Ta2NbB4 (P1)

This crystal was derived from Ta3B4 (Immm) by replacing 33.3% of the Ta by Nb in an ordered pattern.

Method
We optimised the atoms and lattice with plane-wave r2SCAN in our DFT code. We then ran RPA@r2SCAN (VASP) on the result. For comparison we relaxed it with the hybrid HSE06 (our DFT code).

Computing times, on virtual CPUs of a shared AMD EPYC server
Method | k-points | One run
r2SCAN (our DFT code) | 7×7×7 | 4.6 min on 1 CPU
r2SCAN (VASP) | 7×7×7 | not given
r2SCAN+rVV10 (our DFT code) | 7×7×7 | 2.7 min on 1 CPU
HSE03+SOC (our DFT code) | 7×7×7 | 9.5 min on 16 CPUs
HSE06 (our DFT code) | 7×7×7 | 2.6 min on 8 CPUs
RPA@r2SCAN (VASP) | n/a | not given
One run is the wall time to compute the 14-atom cell from scratch, at fixed geometry with those k-points, plus any analysis of its bands, orbitals and charges, which differs between methods. The RPA's time for a cell covers about twenty starts of its program, on the primitive cell and several k-meshes, which count as one run.

The RPA's numerical error is about 5 meV per atom in a crystal with a clear gap and 15 in one without, or at times three times that, so it doesn't resolve smaller differences. HSE06 tends to make a metal's bands too wide and its moments too large, so a GGA is often nearer to measurement. The density of states is a broadened average over interpolated bands, and can be 20% or more from the value at the Fermi level itself.

Structure
The crystal is triclinic, P1 (No. 1), with a = 4.548 Å, b = 4.549 Å, c = 7.375 Å, α = 72.0°, β = 89.1°, γ = 87.2°. Its sites are B (0.500, 0.936, 0.129), (0.000, 0.436, 0.129), (0.000, 0.564, 0.872), (0.500, 0.064, 0.872), (0.750, 0.617, 0.266), (0.250, 0.117, 0.266), (0.750, 0.883, 0.733), (0.250, 0.383, 0.734); Nb (0.000, 0.000, 0), (0.250, 0.565, 0.370); Ta (0.500, 0.500, 0.000), (0.750, 0.435, 0.630), (0.250, 0.935, 0.630), (0.750, 0.065, 0.370).

Properties
Method | Formation energy (eV/atom) | Volume per atom (Å³) | Density of states within 0.4 eV of E_F (states/eV per atom)
r2SCAN | −0.834 | 10.35 | 0.27
HSE06 | −0.897 | 10.28 | 0.23
RPA@r2SCAN | −0.810 | n/a | n/a

It has no band gap in r2SCAN, and the states at the Fermi level are mainly Ta d and Nb d. It has none in HSE03+SOC or HSE06 either.

Stability
Its r2SCAN energy of mixing from Ta3B4 and Nb3B4 in the Immm structure is −5 meV/atom. In RPA@r2SCAN (VASP), at the r2SCAN geometry, this crystal's energy of mixing from Ta3B4 and Nb3B4 in the Immm structure is 2.3 meV/atom. Between two structures, the frozen 4f shell of Ta can add up to 5 meV per atom for each 1% by which their volumes differ.